Relaxed structures: Cd2SnSiAs4

A uniaxial stress strained Cd2SnSiAs4 along [100]. Positive strain is tensile. Indices refer to the conventional cell of the ordered crystal (I-42m). On the tetragonal axes of the simpler crystal in which Si and Sn aren't told apart, [100] is of the type <110>. The atoms and the rest of the lattice relaxed, so that the only stress is the imposed one.

Cd2SnSiAs4 (I-42m), relaxed in BEEF-vdW (VASP):
{"group": "I-42m", "cell": {"a": 5.948, "c": 12.486}, "sites": [["As", "8i", 0.2273, 0.2273, 0.6183], ["Cd", "4d", 0, 0.5, 0.25], ["Si", "2b", 0, 0, 0.5], ["Sn", "2a", 0, 0, 0]]}

Cd2SnSiAs4 (I-42m), relaxed in HSE12s (our DFT code):
{"group": "I-42m", "cell": {"a": 5.819, "c": 12.294}, "sites": [["As", "8i", 0.2294, 0.2294, 0.6176], ["Cd", "4d", 0, 0.5, 0.25], ["Si", "2b", 0, 0, 0.5], ["Sn", "2a", 0, 0, 0]]}

Cd2SnSiAs4 (I-42m), +1.2% uniaxial strain along [100], relaxed in r2SCAN (our DFT code):
{"group": "I222", "cell": {"a": 5.799, "b": 5.899, "c": 12.236}, "sites": [["As", "8k", 0.2285, 0.229, 0.3815], ["Cd", "4j", 0, 0.5, 0.25], ["Si", "2c", 0, 0, 0.5], ["Sn", "2a", 0, 0, 0]]}

Cd2SnSiAs4 (I-42m), +1.2% uniaxial strain along [100], relaxed in BEEF-vdW (VASP):
{"group": "I222", "cell": {"a": 5.919, "b": 6.02, "c": 12.442}, "sites": [["As", "8k", 0.2271, 0.2275, 0.3816], ["Cd", "4j", 0, 0.5, 0.2501], ["Si", "2c", 0, 0, 0.5], ["Sn", "2a", 0, 0, 0]]}

Cd2SnSiAs4 (I-42m), +2.4% uniaxial strain along [100], relaxed in r2SCAN (our DFT code):
{"group": "I222", "cell": {"a": 5.769, "b": 5.969, "c": 12.197}, "sites": [["As", "8k", 0.2283, 0.2292, 0.3814], ["Cd", "4j", 0, 0.5, 0.25], ["Si", "2c", 0, 0, 0.5], ["Sn", "2a", 0, 0, 0]]}

Cd2SnSiAs4 (I-42m), +2.4% uniaxial strain along [100], relaxed in PBEsol (our DFT code):
{"group": "I222", "cell": {"a": 5.766, "b": 5.963, "c": 12.058}, "sites": [["As", "8k", 0.2285, 0.2292, 0.3799], ["Cd", "4j", 0, 0.5, 0.2501], ["Si", "2c", 0, 0, 0.5], ["Sn", "2a", 0, 0, 0]]}

Cd2SnSiAs4 (I-42m), +2.4% uniaxial strain along [100], relaxed in BEEF-vdW (VASP):
{"group": "I222", "cell": {"a": 5.89, "b": 6.091, "c": 12.4}, "sites": [["As", "8k", 0.2269, 0.2275, 0.3814], ["Cd", "4j", 0, 0.5, 0.2502], ["Si", "2c", 0, 0, 0.5], ["Sn", "2a", 0, 0, 0]]}

Cd2SnSiAs4 (I-42m), +2.4% uniaxial strain along [100], relaxed in HSE06 (our DFT code):
{"group": "I222", "cell": {"a": 5.77, "b": 5.968, "c": 12.213}, "sites": [["As", "8k", 0.2288, 0.2297, 0.3818], ["Cd", "4j", 0, 0.5, 0.25], ["Si", "2c", 0, 0, 0.5], ["Sn", "2a", 0, 0, 0]]}

Cd2SnSiAs4 (I-42m), +2.4% uniaxial strain along [100], relaxed in HSE12s (our DFT code):
{"group": "I222", "cell": {"a": 5.761, "b": 5.959, "c": 12.217}, "sites": [["As", "8k", 0.2289, 0.2298, 0.3822], ["Cd", "4j", 0, 0.5, 0.25], ["Si", "2c", 0, 0, 0.5], ["Sn", "2a", 0, 0, 0]]}

Cd2SnSiAs4 (I-42m), +2.4% uniaxial strain along [100], relaxed in LDA (CP2K):
{"group": "I222", "cell": {"a": 5.727, "b": 5.92, "c": 11.97}, "sites": [["As", "8k", 0.2298, 0.2306, 0.3798], ["Cd", "4j", 0, 0.5, 0.25], ["Si", "2c", 0, 0, 0.5], ["Sn", "2a", 0, 0, 0]]}

Cd2SnSiAs4 (I-42m), +3.6% uniaxial strain along [100], relaxed in r2SCAN (our DFT code):
{"group": "I222", "cell": {"a": 5.74, "b": 6.039, "c": 12.16}, "sites": [["As", "8k", 0.2281, 0.2293, 0.3813], ["Cd", "4j", 0, 0.5, 0.2501], ["Si", "2c", 0, 0, 0.5], ["Sn", "2a", 0, 0, 0]]}

Cd2SnSiAs4 (I-42m), +3.6% uniaxial strain along [100], relaxed in PBEsol (our DFT code):
{"group": "I222", "cell": {"a": 5.739, "b": 6.033, "c": 12.015}, "sites": [["As", "8k", 0.2283, 0.2292, 0.3797], ["Cd", "4j", 0, 0.5, 0.2503], ["Si", "2c", 0, 0, 0.5], ["Sn", "2a", 0, 0, 0]]}

Cd2SnSiAs4 (I-42m), +3.6% uniaxial strain along [100], relaxed in BEEF-vdW (VASP):
{"group": "I222", "cell": {"a": 5.862, "b": 6.162, "c": 12.36}, "sites": [["As", "8k", 0.2267, 0.2275, 0.3813], ["Cd", "4j", 0, 0.5, 0.2503], ["Si", "2c", 0, 0, 0.5], ["Sn", "2a", 0, 0, 0]]}

Cd2SnSiAs4 (I-42m), +3.6% uniaxial strain along [100], relaxed in HSE06 (our DFT code):
{"group": "I222", "cell": {"a": 5.742, "b": 6.038, "c": 12.176}, "sites": [["As", "8k", 0.2286, 0.2299, 0.3817], ["Cd", "4j", 0, 0.5, 0.25], ["Si", "2c", 0, 0, 0.5], ["Sn", "2a", 0, 0, 0]]}

Cd2SnSiAs4 (I-42m), +3.6% uniaxial strain along [100], relaxed in HSE12s (our DFT code):
{"group": "I222", "cell": {"a": 5.733, "b": 6.028, "c": 12.181}, "sites": [["As", "8k", 0.2286, 0.2299, 0.3821], ["Cd", "4j", 0, 0.5, 0.25], ["Si", "2c", 0, 0, 0.5], ["Sn", "2a", 0, 0, 0]]}

Cd2SnSiAs4 (I-42m), +3.6% uniaxial strain along [100], relaxed in LDA (CP2K):
{"group": "I222", "cell": {"a": 5.701, "b": 5.99, "c": 11.926}, "sites": [["As", "8k", 0.2296, 0.2307, 0.3797], ["Cd", "4j", 0, 0.5, 0.2501], ["Si", "2c", 0, 0, 0.5], ["Sn", "2a", 0, 0, 0]]}

Cd2SnSiAs4 (I-42m), +3.6% uniaxial strain along [100], other dimensions held, relaxed in r2SCAN (our DFT code):
{"group": "I222", "cell": {"a": 5.83, "b": 6.039, "c": 12.278}, "sites": [["As", "8k", 0.2282, 0.2289, 0.3814], ["Cd", "4j", 0, 0.5, 0.2501], ["Si", "2c", 0, 0, 0.5], ["Sn", "2a", 0, 0, 0]]}

Cd2SnSiAs4 (I-42m), +3.6% uniaxial strain along [100], other dimensions held, relaxed in PBEsol (our DFT code):
{"group": "I222", "cell": {"a": 5.823, "b": 6.033, "c": 12.148}, "sites": [["As", "8k", 0.2283, 0.229, 0.3799], ["Cd", "4j", 0, 0.5, 0.2502], ["Si", "2c", 0, 0, 0.5], ["Sn", "2a", 0, 0, 0]]}

Cd2SnSiAs4 (I-42m), +3.6% uniaxial strain along [100], other dimensions held, relaxed in BEEF-vdW (VASP):
{"group": "I222", "cell": {"a": 5.948, "b": 6.162, "c": 12.487}, "sites": [["As", "8k", 0.2266, 0.2272, 0.3815], ["Cd", "4j", 0, 0.5, 0.2502], ["Si", "2c", 0, 0, 0.5], ["Sn", "2a", 0, 0, 0]]}

Cd2SnSiAs4 (I-42m), +3.6% uniaxial strain along [100], other dimensions held, relaxed in HSE06 (our DFT code):
{"group": "I222", "cell": {"a": 5.828, "b": 6.038, "c": 12.292}, "sites": [["As", "8k", 0.2288, 0.2296, 0.3819], ["Cd", "4j", 0, 0.5, 0.25], ["Si", "2c", 0, 0, 0.5], ["Sn", "2a", 0, 0, 0]]}

Cd2SnSiAs4 (I-42m), +3.6% uniaxial strain along [100], other dimensions held, relaxed in HSE12s (our DFT code):
{"group": "I222", "cell": {"a": 5.819, "b": 6.028, "c": 12.295}, "sites": [["As", "8k", 0.2288, 0.2297, 0.3822], ["Cd", "4j", 0, 0.5, 0.25], ["Si", "2c", 0, 0, 0.5], ["Sn", "2a", 0, 0, 0]]}

Cd2SnSiAs4 (I-42m), +3.6% uniaxial strain along [100], other dimensions held, relaxed in LDA (CP2K):
{"group": "I222", "cell": {"a": 5.782, "b": 5.99, "c": 12.061}, "sites": [["As", "8k", 0.2297, 0.2304, 0.3798], ["Cd", "4j", 0, 0.5, 0.2501], ["Si", "2c", 0, 0, 0.5], ["Sn", "2a", 0, 0, 0]]}
